Relaxed structures: VRe

Shear strain was applied to VRe between [010] and [100]. The strain is the decrease of the right angle between them, in hundredths of a radian. Indices refer to the conventional cell of the ordered crystal (P21/m). On the cubic axes of the simpler crystal in which V and Re aren't told apart, [010] is of the type <110> and [100] is of the type <111>. Only the atoms relaxed in the strained cells.

VRe (P21/m), +1.5% shear strain between [010] and [100], relaxed in r2SCAN (our DFT code):
{"group": "P-1", "cell": {"a": 2.653, "b": 4.284, "c": 4.984, "alpha": 89.84, "beta": 79.29, "gamma": 89.14}, "sites": [["Re", "2i", 0.3705, 0.7503, 0.8685], ["V", "2i", 0.1283, 0.2502, 0.6231]]}

VRe (P21/m), +1.5% shear strain between [010] and [100], relaxed in PBEsol (Quantum ESPRESSO):
{"group": "P-1", "cell": {"a": 2.64, "b": 4.261, "c": 4.954, "alpha": 89.84, "beta": 79.31, "gamma": 89.14}, "sites": [["Re", "2i", 0.3695, 0.7503, 0.8686], ["V", "2i", 0.1265, 0.2502, 0.6227]]}

VRe (P21/m), +3% shear strain between [010] and [100], relaxed in r2SCAN (our DFT code):
{"group": "P-1", "cell": {"a": 2.653, "b": 4.284, "c": 4.984, "alpha": 89.68, "beta": 79.29, "gamma": 88.28}, "sites": [["Re", "2i", 0.3705, 0.7506, 0.8685], ["V", "2i", 0.1282, 0.2504, 0.6231]]}

VRe (P21/m), +3% shear strain between [010] and [100], relaxed in PBEsol (Quantum ESPRESSO):
{"group": "P-1", "cell": {"a": 2.64, "b": 4.261, "c": 4.954, "alpha": 89.68, "beta": 79.31, "gamma": 88.28}, "sites": [["Re", "2i", 0.3697, 0.7507, 0.8686], ["V", "2i", 0.1264, 0.2505, 0.6226]]}

VRe (P21/m), +4.5% shear strain between [010] and [100], relaxed in r2SCAN (our DFT code):
{"group": "P-1", "cell": {"a": 2.654, "b": 4.285, "c": 4.984, "alpha": 89.52, "beta": 79.29, "gamma": 87.42}, "sites": [["Re", "2i", 0.3707, 0.751, 0.8684], ["V", "2i", 0.1282, 0.2506, 0.623]]}

VRe (P21/m), +4.5% shear strain between [010] and [100], relaxed in PBEsol (Quantum ESPRESSO):
{"group": "P-1", "cell": {"a": 2.641, "b": 4.262, "c": 4.954, "alpha": 89.52, "beta": 79.31, "gamma": 87.42}, "sites": [["Re", "2i", 0.3699, 0.751, 0.8685], ["V", "2i", 0.1264, 0.2507, 0.6225]]}
